Crystal record: MgCd3SeTe3 (P3m1)

The starting structure is that of CdTe (P6_3mc), with 1/4 of the Te replaced by Se and 1/4 of the Cd replaced by Mg in one ordered arrangement.

Method
The geometry is from HSE06 (our DFT code, 420 eV cutoff) under symmetry constraints. Values from r2SCAN (our DFT code) and the machine-learned potential PET-MAD-S 1.6 follow a separate relaxation.

Computing times, on virtual CPUs of a shared AMD EPYC server
Method | k-points | One run
HSE06 (our DFT code) | 4×4×1 | 84 s on 1 CPU
r2SCAN (our DFT code) | 6×6×2 | 45 s on 1 CPU
rMS-RPBEl (VASP) | 6×6×2 | not given
LAK (VASP) | 6×6×2 | not given
HSEsol (our DFT code) | 4×4×1 | 71 s on 1 CPU
PET-MAD-S 1.6 | n/a | under 1 s on 1 CPU
One run is the wall time to compute the 8-atom cell from scratch, at fixed geometry with those k-points, plus any analysis of its bands, orbitals and charges, which differs between methods. Semilocal runs correct the energies, forces and stresses of HSE06 (our DFT code) and HSEsol (our DFT code) for a coarse k-mesh, and a single run's time leaves them out.

Spin-orbit coupling is left out of the properties listed below, though the crystal holds Te. The HSE06 k-mesh is coarse, which can put its gap about 0.05 eV off.

Properties
Property | HSE06 | r2SCAN | PET-MAD-S 1.6
Band gap (eV) | 1.41 | 1.04 | n/a
Formation energy (eV/atom) | −0.739 | −0.725 | −0.742
Volume per atom (Å³) | 33.32 | 33.25 | 33.25
Bulk modulus (GPa) | n/a | n/a | 39
Harmonic-mean electron mass (m_e) | n/a | 0.136 | n/a

In HSE06 the gap is direct. Local-orbital LDA in the program SIESTA disagrees on the formation energy, giving −0.420 eV/atom. PBEsol+D3(BJ) in the program GPAW disagrees on the formation energy, giving −0.429 eV/atom.

Stability
At 0 K, HSE06 finds no imaginary vibration at the zone centre.

Structure
The crystal is trigonal (P3m1). Its primitive cell in JSON:
{"lattice_angstrom": [[2.2752, 3.9408, 0.0], [2.2752, -3.9408, 0.0], [0.0, 0.0, -14.8655]], "species": ["Mg", "Se", "Cd", "Cd", "Cd", "Te", "Te", "Te"], "fractional": [[0.0, 0.0, 0.7449], [0.0, 0.0, 0.4405], [0.6667, 0.3333, 0.0023], [0.0, 0.0, 0.2613], [0.6667, 0.3333, 0.4913], [0.6667, 0.3333, 0.1932], [0.6667, 0.3333, 0.6829], [0.0, 0.0, 0.9336]]}